Trigonal GaSiO3 from first principles

The starting structure is a calculated one from the Alexandria database (agm003733148).

The geometry is from HSE06 (VASP, 520 eV cutoff) under symmetry constraints. Single-point runs followed with MS-B86bl (VASP). Values from r2SCAN (VASP) and the machine-learned potential MACE-MPA-0+D3(BJ) follow a separate relaxation.

Computing times, on virtual CPUs of a shared Intel Xeon server
Method | k-points | One run
HSE06 (VASP) | 3×3×2 | 4.1 min on 2 CPUs
r2SCAN (VASP) | 6×6×4 | 1.7 min on 1 CPU
MS-B86bl (VASP) | 6×6×4 | 2.2 min on 1 CPU
HSEsol (VASP) | 4×4×3 | 3.6 min on 8 CPUs
MACE-MPA-0+D3(BJ) | n/a | under 1 s on 1 CPU
One run is the wall time to compute the 10-atom cell from scratch, at fixed geometry with those k-points, plus any analysis of its bands, orbitals and charges, which differs between methods. Semilocal runs correct the energies, forces and stresses of HSE06 (VASP) for a coarse k-mesh, and a single run's time leaves them out.

MS-B86bl is a meta-GGA “made simple”, meant for molecules on metals. MS-B86bl typically makes a semiconductor's gap 0.8 eV too narrow. The HSE06 k-mesh is coarse, which can put its gap about 0.1 eV off.

{"space_group": "P-31m (No. 162)", "abc_angstrom": [4.653, 4.653, 6.104], "angles": [90, 90, 120], "sites": [["O", "6k", 0, 0.3648, 0.1591], ["Si", "2c", 0.3333, 0.6667, 0], ["Ga", "2e", 0, 0, 0.3029]]}

Si has 6 O at 1.77 Å.

Band gap (eV): HSE06 gives 5.42, r2SCAN gives 4.53, MS-B86bl gives 4.24
Formation energy (eV/atom): HSE06 gives −2.406, r2SCAN gives −2.490, MACE-MPA-0+D3(BJ) gives −2.470
Volume per atom (Å³): HSE06 gives 11.45, r2SCAN gives 11.47, MACE-MPA-0+D3(BJ) gives 11.58
Bulk modulus (GPa): MACE-MPA-0+D3(BJ) gives 145
Harmonic-mean electron mass (m_e): r2SCAN gives 0.405, MS-B86bl gives 0.393
Harmonic-mean hole mass (m_e): r2SCAN gives 0.60, MS-B86bl gives 0.59
Shear modulus (GPa): MACE-MPA-0+D3(BJ) gives 65

In HSE06 the gap is direct; the valence edge is mainly O p and Ga p; the conduction edge is mainly Ga s and O s.

At 0 K, PBEsol in the program VASP finds no imaginary vibration at the zone centre.